SrY3Mg4 (P4/mmm)

SrY3Mg4 was modelled from SrCa3Mg4 (P4/mmm) by replacing Ca by Y.

Our DFT code relaxed the cell in PBEsol, with our DFT code's soft PAW datasets, plane waves to 420 eV, Gaussian smearing of 0.1 eV. A copy was also relaxed with the hybrid HSE06 (our DFT code), the machine-learned potential PET-OMat-S and r2SCAN (our DFT code).

Computing times, on virtual CPUs of a shared AMD EPYC server
Method | k-points | One run
PBEsol (our DFT code) | 7×7×5 | 33 s on 1 CPU
r2SCAN (our DFT code) | 7×7×5 | 32 s on 1 CPU
mBEEF (VASP) | 7×7×5 | not given
HISS (our DFT code) | 6×6×4 | 75 s on 4 CPUs
HSE06 (our DFT code) | 6×6×4 | 65 s on 4 CPUs
PET-OMat-S | n/a | under 1 s on 1 CPU
One run is the wall time to compute the 8-atom cell from scratch, at fixed geometry with those k-points, plus any analysis of its bands, orbitals and charges, which differs between methods.

HSE06 tends to make a metal's bands too wide and its moments too large, so a GGA is often nearer to measurement. The density of states is a broadened average over interpolated bands, and can be 20% or more from the value at the Fermi level itself.

The crystal is tetragonal, P4/mmm (No. 123), with a = 5.456 Å, c = 7.620 Å. Its sites are Mg 4i (0, 1/2, 0.264); Y 1b (0, 0, 1/2), 1c (1/2, 1/2, 0), 1d (1/2, 1/2, 1/2); Sr 1a (0, 0, 0).

Formation energy (eV/atom): PBEsol gives −0.050, HSE06 gives −0.077, PET-OMat-S gives −0.054, r2SCAN gives −0.068
Volume per atom (Å³): PBEsol gives 28.35, HSE06 gives 29.78, PET-OMat-S gives 29.28, r2SCAN gives 29.67
Bulk modulus (GPa): PBEsol gives 36, HSE06 gives 36, PET-OMat-S gives 35, r2SCAN gives 37
Density of states at E_F (states/eV per atom): PBEsol gives 1.22, HSE06 gives 0.87, r2SCAN gives 1.07
Shear modulus (GPa): PBEsol gives 19, HSE06 gives 21, PET-OMat-S gives 18, r2SCAN gives 21
Debye temperature from elasticity (K): PBEsol gives 258, HSE06 gives 275, PET-OMat-S gives 253, r2SCAN gives 277

It has no band gap in PBEsol, and the states at the Fermi level are mainly Y d. It has none in HISS or HSE06 either.

At 0 K, PBEsol finds no imaginary vibration at the zone centre.